Crystal record: V2MoO6 (Cm)

This crystal was modelled from Mn2MoO6 (Cm; itself made from MnO2 by substitution) by replacing Mn by V.

Method
The DFT code relaxed the cell in PBE, with the DFT code's soft PAW datasets, plane waves to 420 eV, Gaussian smearing of 0.1 eV. A copy was also relaxed with the machine-learned potential MACE-MPA-0.

Computing times, on virtual CPUs of a shared Intel Xeon (Granite Rapids) server
Method | k-points | One run
PBE | 11×7×11 | 97 s on 12 CPUs
r2SCAN | 11×7×11 | 2.8 min on 6 CPUs
HSE06 | 6×4×6 | 7.5 min on 6 CPUs
MACE-MPA-0 | n/a | under 1 s on 1 CPU
One run is the wall time to compute the 9-atom cell from scratch, at fixed geometry with those k-points, plus any analysis of its bands, orbitals and charges, which differs between methods.

The density of states is a broadened average over interpolated bands, and can be 20% or more from the value at the Fermi level itself. Bulk V2MoO6 was computed with parallel spins. At its relaxed geometry under PBE, the lower of two antiparallel starts ends about 110 meV per magnetic atom higher, and no other order was tried.

Structure
The crystal is monoclinic (Cm). Its primitive cell in fractional coordinates:
a, b, c = 2.848, 4.887, 7.288 Å; α, β, γ = 83.79°, 101.27°, 90°
O 0.4302 0.8271 0.8603
O 0.5681 0.1745 0.1363
O 0.9079 0.3305 0.8158
O 0.0957 0.6857 0.1913
O 0.7665 0.7012 0.533
O 0.2422 0.285 0.4845
V 0.9911 0.0037 0.9822
V 0.3449 0.5577 0.6898
Mo 0.6534 0.4346 0.3067

Stability
At 0 K, MACE-MPA-0 finds no imaginary vibration in a supercell of 72 atoms.

Properties
Property | PBE | MACE-MPA-0
Formation energy (eV/atom) | −2.145 | n/a
Spin moment per atom (μB) | 0.30 | n/a
Volume per atom (Å³) | 10.98 | 11.74
Bulk modulus (GPa) | n/a | 138
Density of states at E_F (states/eV per atom) | 0.37 | n/a

It has no band gap in PBE, and the states at the Fermi level are mainly V d and Mo d.